Computed properties of Hf2CrSi6 (C222)

This crystal was modelled from V2CrSi6 (C222) by replacing V by Hf.

We optimised the atoms and lattice with plane-wave r2SCAN in VASP, keeping the symmetry. For comparison we relaxed it with PBEsol (VASP), the machine-learned potential MACE-MPA-0 and BEEF-vdW (VASP).

Computing times, on virtual CPUs of a shared AMD EPYC server
Method | k-points | One run
r2SCAN (VASP) | 8×8×5 | not given
r2SCAN (GPAW) | 8×8×5 | 3 min on 6 CPUs
PBEsol (VASP) | 8×8×5 | not given
BEEF-vdW (VASP) | 8×8×5 | not given
TPSS (VASP) | 8×8×5 | not given
MACE-MPA-0 | n/a | under 1 s on 1 CPU
PBEsol+DMFT (w2dynamics) | 8×8×6 | not given
One run is the wall time to compute the 9-atom cell from scratch, at fixed geometry with those k-points, plus any analysis of its bands, orbitals and charges, which differs between methods. DMFT's k-points and times are for primitive cells, which can have fewer atoms, and one run covers its bands and all the iterations of its loop.

The properties listed below are for a state with no moment on Cr. BEEF-vdW is a GGA with nonlocal correlation for dispersion forces, fitted with surface chemistry in mind. The density of states is a broadened average over interpolated bands, and can be 20% or more from the value at the Fermi level itself.

The crystal is orthorhombic (C222). Its primitive cell in fractional coordinates:
a, b, c = 4.838, 4.838, 6.582 Å; α, β, γ = 90°, 90°, 121.46°
Si 0.6613 0.3387 0
Si 0.3387 0.6613 0
Si 0.8153 0.6664 0.3194
Si 0.1847 0.3336 0.3194
Si 0.6664 0.8153 0.6806
Si 0.3336 0.1847 0.6806
Hf 0 0.5 0.6624
Hf 0.5 0 0.3376
Cr 0 0 0

Property | Method and value
Formation energy (eV/atom) | r2SCAN gives −0.285, PBEsol gives −0.472, MACE-MPA-0 gives −0.332, BEEF-vdW gives −0.339
Volume per atom (Å³) | r2SCAN gives 14.60, PBEsol gives 14.46, MACE-MPA-0 gives 14.93, BEEF-vdW gives 14.78
Bulk modulus (GPa) | MACE-MPA-0 gives 163
Density of states at E_F (states/eV per atom) | r2SCAN gives 0.30, PBEsol gives 0.32, BEEF-vdW gives 0.33

It has no band gap in r2SCAN, and the states at the Fermi level are mainly Cr d and Hf d. Dynamical mean-field theory (PBEsol+DMFT in w2dynamics; U = 4.5 eV and J = 0.7 eV on Cr d) describes the paramagnet at 600 K. Such results depend on U and J. The paramagnet is a Fermi liquid. It has a mass enhancement of 1.1 and no large unscreened d moment.

At 0 K, MACE-MPA-0 finds no imaginary vibration in a supercell of 72 atoms.